Hexagonal Zr4TlCdC2 from first principles

Zr4TlCdC2 was modelled from Zr4GaSnC2 (P-6m2) by replacing Sn by Cd, then replacing Ga by Ge, then replacing Ge by Tl.

Method
r2SCAN: meta-GGA DFT (VASP), gave the structure
PBEsol: plane-wave DFT (VASP), relaxed for itself
PET-MAD-S 1.6: machine-learned potential, relaxed for itself

Computing times, on virtual CPUs of a shared Intel Xeon server
Method | k-points | One run
r2SCAN (VASP) | 12×12×3 | not given
PBEsol (VASP) | 12×12×3 | not given
rSCAN (GPAW) | 12×12×3 | 2.1 min on 6 CPUs
PET-MAD-S 1.6 | n/a | under 1 s on 1 CPU
One run is the wall time to compute the 8-atom cell from scratch, at fixed geometry with those k-points, plus any analysis of its bands, orbitals and charges, which differs between methods.

The formation energy's elemental references include diamond-cubic C. Optical values are for the mean permittivity over polarisations, from direct transitions, broadened by 0.1 eV or more, and lack excitons, local fields and phonons. They have a k-mesh of their own (18×18×4), which can leave them a few per cent off. Free electrons have Gaussian fillings of 0.2 eV here, and an assumed damping of 0.1 eV. In tests on known metals, the reflectance of orange or red light was typically 5 points off, but up to 30 in coloured ones such as copper and gold. In tests on known crystals, the index and extinction at 193 nm were typically 0.1 off, and at times 0.6.

Properties
Property | r2SCAN | PBEsol | PET-MAD-S 1.6
Formation energy (eV/atom) | −0.726 | −0.662 | −0.718
Volume per atom (Å³) | 18.49 | 17.97 | 18.49
Reflectance at 589 nm (%) | 47.4 | 49.7 | n/a
Refractive index at 589 nm | 2.98 | 3.14 | n/a
Extinction coefficient at 193 nm | 2.00 | 2.29 | n/a
Bulk modulus (GPa) | n/a | n/a | 100

It has no band gap in r2SCAN, and the states at the Fermi level are mainly Zr d.

Stability
At 0 K, PET-MAD-S 1.6 finds no imaginary vibration in a supercell of 32 atoms.

Structure
The crystal is hexagonal (P-6m2). Its primitive cell in extended XYZ format, in Å:
8
Lattice="3.3578 0 0 -1.6789 2.9079 0 0 0 15.1518" pbc="T T T"
C 1.679 0.969 3.761
C 1.679 0.969 11.391
Tl 0 0 0
Zr 0 0 5.015
Zr 0 0 10.137
Zr 0 1.939 2.531
Zr 0 1.939 12.621
Cd 0 1.939 7.576